Computed properties of RbTaF6 (Fm-3m)

This crystal was modelled from TlTaF6 (Fm-3m) by replacing Tl by Rb.

How was it computed?
We optimised the atoms and lattice with plane-wave r2SCAN in our DFT code, keeping the symmetry. We then ran the hybrid HSE06 (VASP) on the result. For comparison we relaxed it with PBEsol (VASP).

Computing times, on virtual CPUs of a shared AMD EPYC server
Method | k-points | One run
r2SCAN (our DFT code) | 5×5×5 | 21 s on 1 CPU
PBEsol (VASP) | 5×5×5 | not given
TASK (VASP) | 5×5×5 | not given
r2SCAN0 (VASP) | 3×3×3 | not given
HSE06 (VASP) | 3×3×3 | not given
HSE06+BSE (VASP) | 3×3×3 | not given
One run is the wall time to compute the 8-atom cell from scratch, at fixed geometry with those k-points, plus any analysis of its bands, orbitals and charges, which differs between methods. The time of a method with +BSE in its name includes its semilocal bands and screening, but not the run whose gap it borrows.

Where are the atoms?
The crystal is cubic (Fm-3m). Its primitive cell in POSCAR format:
RbTaF6
1.0
0 4.7192 4.7192
4.7192 0 4.7192
4.7192 4.7192 0
F Ta Rb
6 1 1
Direct
0.702 0.298 0.298
0.298 0.702 0.702
0.298 0.702 0.298
0.702 0.298 0.702
0.298 0.298 0.702
0.702 0.702 0.298
0.5 0.5 0.5
0 0 0

What does the calculation predict?
Property | Method and value
Band gap (eV) | r2SCAN gives 7.28, HSE06 gives 8.72, PBEsol gives 6.54
Formation energy (eV/atom) | r2SCAN gives −3.497, PBEsol gives −3.269
Volume per atom (Å³) | r2SCAN gives 26.27, PBEsol gives 25.85
Mean static permittivity | r2SCAN gives 3.4, PBEsol gives 3.5

In r2SCAN the gap is direct; the valence edge is mainly F p; the conduction edge is mainly Ta d and F p. Local-orbital LDA in the program SIESTA disagrees on the volume per atom, giving 23.84 Å³. TASK in the program GPAW has no result, as it didn't converge within the allowed steps. SCAN in the program GPAW has no result, as it didn't converge within the allowed steps. Excitons were added by the Bethe-Salpeter equation (HSE06+BSE, in VASP), on PBEsol bands moved rigidly to the gap of HSE06. In tests, such excitons' binding energies lay up to 35% above those of published calculations. The ions are held still. In a polar crystal their screening weakens the real binding, at times severalfold if it is well under 1 eV. The equation's k-mesh and limited bands can put its refractive index 5% off, or 10% near the absorption edge. HSE06's gap is often 1 to 3 eV too narrow in a wide-gap crystal, and about 1 eV in a thin film, which puts the excitons too low by as much, and an index up to 15% too high. In HSE06+BSE, the lowest direct exciton's binding energy is 4.93 eV, the lowest bright exciton's energy is 4.48 eV and the mean refractive index at 589 nm is 1.39. The binding energy counts from the smallest direct gap, and that exciton is dark or weak.

What has been measured?
A sample of this composition has been made, with a cell that fits R-3 (quoted by Mazej et al., 2007).

What is known of its stability?
At 0 K, r2SCAN finds no imaginary vibration at the zone centre, though PBEsol finds a vibration that is very soft or unstable.